Relaxed structures: Ta2PdS6

In a sheet of Ta2PdS6, every Pd atom was replaced by Sn or Pb. Each began in the structure of Ta2PdS6, and the atoms and the in-plane lattice relaxed within its symmetry.

A sheet of Ta2PdS6, relaxed in PBEsol (VASP):
9
Lattice="9.1493 -0.0078 0 -0.5688 3.1834 0 0 0 16.6208" pbc="T T F"
S 1.422 0.254 6.485
S 4.31 0.77 7.037
S 6.664 2.833 7.036
Ta 2.367 2.065 7.865
Pd 0 0 8.31
Ta 6.213 1.11 8.755
S 1.916 0.342 9.585
S 4.27 2.405 9.584
S 7.158 2.921 10.135

A sheet of Ta2SnS6, relaxed in PBEsol (VASP):
9
Lattice="10.0838 0.1727 0 -0.5641 3.1572 0 0 0 16.6845" pbc="T T F"
S 1.909 0.341 6.447
S 4.799 0.857 7.07
S 7.147 2.906 7.102
Ta 2.841 2.137 7.848
Sn 0 0 8.342
Ta 6.679 1.193 8.837
S 2.372 0.424 9.582
S 4.72 2.472 9.614
S 7.611 2.989 10.237

A sheet of Ta2PbS6, relaxed in PBEsol (VASP):
9
Lattice="10.3662 0.2192 0 -0.5654 3.1647 0 0 0 16.7939" pbc="T T F"
S 2.085 0.373 6.44
S 4.979 0.889 7.113
S 7.241 2.927 7.21
Ta 2.991 2.167 7.844
Pb 0 0 8.397
Ta 6.81 1.217 8.95
S 2.56 0.457 9.584
S 4.822 2.494 9.681
S 7.716 3.011 10.353
